Hexagonal YbAuSn from first principles

This crystal was derived from YbHgSn (P63mc) by replacing Hg by Au.

Our DFT code relaxed the cell in PBEsol, with our DFT code's soft PAW datasets, plane waves to 420 eV, Gaussian smearing of 0.1 eV. That geometry also served for all-electron LDA (FLEUR). A copy was also relaxed with the hybrid HISS (our DFT code) and r2SCAN (our DFT code).

Computing times, on virtual CPUs of a shared AMD EPYC server
Method | k-points | One run
PBEsol (our DFT code) | 9×9×5 | 83 s on 1 CPU
LDA (FLEUR) | 9×9×5 | not given
r2SCAN (our DFT code) | 9×9×5 | 55 s on 1 CPU
HISS (our DFT code) | 7×7×4 | 3.4 min on 8 CPUs
One run is the wall time to compute the 6-atom cell from scratch, at fixed geometry with those k-points, plus any analysis of its bands, orbitals and charges, which differs between methods.

HISS tends to make a metal's bands too wide and its moments too large, so a GGA is often nearer to measurement. HISS is a doubly range-separated hybrid on PBE, with exact exchange only at middle range. The density of states is a broadened average over interpolated bands, and can be 20% or more from the value at the Fermi level itself. A review of the runs doubts the density of states from PBEsol (our DFT code), r2SCAN (our DFT code) and LDA (FLEUR), as the average over energy may be far from the value at the Fermi level itself, and can even change the other way.

The crystal is hexagonal (P63mc). Its primitive cell in extended XYZ format, in Å:
6
Lattice="-2.336 4.0461 0 -2.336 -4.0461 0 0 0 7.1922" pbc="T T T"
Sn -2.336 -1.349 5.6
Sn -2.336 1.349 2.004
Yb 0 0 0.008
Yb 0 0 3.604
Au -2.336 -1.349 1.412
Au -2.336 1.349 5.008

Formation energy (eV/atom): PBEsol gives −0.766, r2SCAN gives −0.804
Volume per atom (Å³): PBEsol gives 22.66, HISS gives 24.01, r2SCAN gives 23.44
Bulk modulus (GPa): PBEsol gives 75, r2SCAN gives 73
Density of states at E_F (states/eV per atom): PBEsol gives 2.78, HISS gives 0.35, r2SCAN gives 2.87, LDA gives 1.70
Shear modulus (GPa): PBEsol gives 33, r2SCAN gives 33
Debye temperature from elasticity (K): PBEsol gives 197, r2SCAN gives 196
Highest phonon at Γ (cm⁻¹): PBEsol gives 159, r2SCAN gives 153

It has no band gap in PBEsol, and the states at the Fermi level are mainly Yb f. It has none in HISS either. The machine-learned potential PET-OMat-S has no result, as it relaxes the parent to another structure.

At 0 K, PBEsol finds no imaginary vibration at the zone centre.